Computed properties of LuZnGa3 (I4mm)

LuZnGa3 was built from LaZnGa3 (I4mm) by replacing La by Lu.

The geometry is from PBEsol (420 eV cutoff) under symmetry constraints. Values from the hybrid HSE06 follow a separate relaxation.

Computing times, on virtual CPUs of a shared AMD EPYC server
Method | k-points | One run
PBEsol | 8×8×8 | 37 s on 1 CPU
r2SCAN | 8×8×8 | 50 s on 1 CPU
HSE06 | 7×7×7 | 62 s on 4 CPUs
One run is the wall time to compute the 5-atom cell from scratch, at fixed geometry with those k-points, plus any analysis of its bands, orbitals and charges, which differs between methods.

A machine-learned potential finds that this structure, once disturbed, distorts and gains at least 7 meV per atom. PBEsol: This metal's shear constants change too much with the k-mesh or smearing to give. The plasma energy is the unscreened one, from the bands' slopes on the Fermi surface, which was sampled on a fine grid of its own, and not on the k-mesh. It is not the plasmon's energy, which is shifted by transitions between bands. Among metals that have been measured, Drude fits to optical data mostly come within 10% of such values for simple and noble metals. They are up to about 40% lower for transition metals and their compounds, and lower still for strongly correlated ones. The mean over directions is a root mean square. The product ρλ of resistivity and mean free path follows from the Fermi surface alone, which was sampled on a fine grid of its own, and not on the k-mesh. It assumes one mean free path λ for all electrons, and gives neither ρ nor λ by itself. The smaller it is, the less resistivity a thin film's or wire's surfaces add. As a guide to real films it is rough: among metals that have been measured, fits to resistivity against thickness match it for some, and are larger for most, at times tenfold. The mean over directions is a harmonic one, and can be far from the value in any one direction: here the values in the basal plane and along c differ by a factor of up to 1.6. HSE06 tends to make a metal's bands too wide and its moments too large, so a GGA is often nearer to measurement.

Formation energy (eV/atom): PBEsol gives −0.321, HSE06 gives −0.333
Volume per atom (Å³): PBEsol gives 17.69, HSE06 gives 18.47
Drude plasma energy (mean over directions), in eV: PBEsol gives 4.92
Resistivity times mean free path, ρλ (mean over directions), in 10⁻¹⁶ Ω m²: PBEsol gives 17.0

It has no band gap in PBEsol. It has none in HSE06 either.

At 0 K, the machine-learned potential PET-OMAD-S finds it unstable against strain.

The crystal is tetragonal, I4mm (No. 107), with a = 4.091 Å, c = 10.570 Å. Its sites are Zn 2a (0, 0, 0.6137); Ga 2a (0, 0, 0.3937), 4b (0, 1/2, 0.2481); Lu 2a (0, 0, 0.9991).